Crystal record: TiZr3Co4 (Pmmm)

This crystal was derived from HfZr3Co4 (Pmmm) by replacing Hf by Ti.

Structure relaxed by PBEsol in the program VASP. Relaxed separately: the machine-learned potential MACE-MPA-0.

Computing times, on virtual CPUs of a shared Intel Xeon server
Method | k-points | One run
PBEsol (VASP) | 12×9×5 | not given
SCAN (VASP) | 12×9×5 | not given
MACE-MPA-0 | n/a | under 1 s on 1 CPU
PBEsol+DMFT (w2dynamics) | 12×8×4 | 8.9 min on 16 CPUs
One run is the wall time to compute the 8-atom cell from scratch, at fixed geometry with those k-points, plus any analysis of its bands, orbitals and charges, which differs between methods. DMFT's k-points and times are for primitive cells, which can have fewer atoms, and one run covers its bands and all the iterations of its loop.

The properties listed below are for a state with no moment on Co. The density of states is a broadened average over interpolated bands, and can be 20% or more from the value at the Fermi level itself.

The crystal is orthorhombic (Pmmm). Its primitive cell in POSCAR format:
TiZr3Co4
1.0
3.0422 0 0
0 4.3303 0
0 0 8.9393
Co Zr Ti
4 3 1
Direct
0.5 0.5 0
0.5 0.5 0.5
0.5 0 0.2205
0.5 0 0.7795
0 0 0.5
0 0.5 0.2451
0 0.5 0.7549
0 0 0

At 0 K, MACE-MPA-0 finds it unstable, with imaginary vibration at the zone centre (down to 27i cm⁻¹).

Property | PBEsol | MACE-MPA-0
Formation energy (eV/atom) | −0.316 | −0.290
Volume per atom (Å³) | 14.72 | 15.52
Bulk modulus (GPa) | n/a | 136
Density of states at E_F (states/eV per atom) | 1.12 | n/a

It has no band gap in PBEsol, and the states at the Fermi level are mainly Co d. Dynamical mean-field theory (PBEsol+DMFT in w2dynamics; U = 7.3 eV and J = 0.88 eV on Co d; U = 3.7 eV and J = 0.57 eV on Ti d) describes the paramagnet at 600 K. Such results depend on U and J. The paramagnet is a Fermi liquid. It has a mass enhancement of 1.5 and no large unscreened d moment.